Relaxed structures: Bi2OSBr2

In Bi2OSBr2, every Br atom was replaced by Cl or I. Each began in the structure of Bi2OSBr2, and the atoms and the lattice relaxed within its symmetry.

Bi2OSCl2 (P-4m2), held on the lattice of Bi2OSBr2, relaxed in PBE+D3(BJ):
{"group": "P-4m2", "cell": {"a": 4.245, "c": 7.777}, "sites": [["Bi", "2g", 0, 0.5, 0.8104], ["Cl", "2g", 0, 0.5, 0.3461], ["O", "1a", 0, 0, 0], ["S", "1b", 0.5, 0.5, 0]]}
